Relaxed structures: TaCo2Ga

In TaCo2Ga, one Ta atom in 8 was replaced by Zr or Nb. All runs used one cell of 32 atoms, in which the atoms and the lattice relaxed.

Zr substituting for Ta in TaCo2Ga (Fm-3m), 1 in 8, spin-polarized, relaxed in PBEsol:
{"group": "Fm-3m", "cell": {"a": 11.784}, "sites": [["Co", "32f", 0.1249, 0.1249, 0.3751], ["Co", "32f", 0.1276, 0.1276, 0.1276], ["Ga", "8c", 0.25, 0.25, 0.25], ["Ga", "24e", 0, 0, 0.2504], ["Ta", "4b", 0, 0, 0.5], ["Ta", "24d", 0, 0.25, 0.25], ["Zr", "4a", 0, 0, 0]]}

Zr substituting for Ta in TaCo2Ga (Fm-3m), 1 in 8, spin-polarized, relaxed in r2SCAN:
{"group": "Fm-3m", "cell": {"a": 11.853}, "sites": [["Co", "32f", 0.125, 0.125, 0.375], ["Co", "32f", 0.1276, 0.1276, 0.1276], ["Ga", "8c", 0.25, 0.25, 0.25], ["Ga", "24e", 0, 0, 0.2505], ["Ta", "4b", 0, 0, 0.5], ["Ta", "24d", 0, 0.25, 0.25], ["Zr", "4a", 0, 0, 0]]}

Nb substituting for Ta in TaCo2Ga (Fm-3m), 1 in 8, spin-polarized, relaxed in PBEsol:
{"group": "Fm-3m", "cell": {"a": 11.759}, "sites": [["Co", "32f", 0.1249, 0.1249, 0.3751], ["Co", "32f", 0.1253, 0.1253, 0.1253], ["Ga", "8c", 0.25, 0.25, 0.25], ["Ga", "24e", 0, 0, 0.2498], ["Nb", "4a", 0, 0, 0], ["Ta", "4b", 0, 0, 0.5], ["Ta", "24d", 0, 0.25, 0.25]]}

Nb substituting for Ta in TaCo2Ga (Fm-3m), 1 in 8, spin-polarized, relaxed in r2SCAN:
{"group": "Fm-3m", "cell": {"a": 11.827}, "sites": [["Co", "32f", 0.125, 0.125, 0.375], ["Co", "32f", 0.1253, 0.1253, 0.1253], ["Ga", "8c", 0.25, 0.25, 0.25], ["Ga", "24e", 0, 0, 0.25], ["Nb", "4a", 0, 0, 0], ["Ta", "4b", 0, 0, 0.5], ["Ta", "24d", 0, 0.25, 0.25]]}
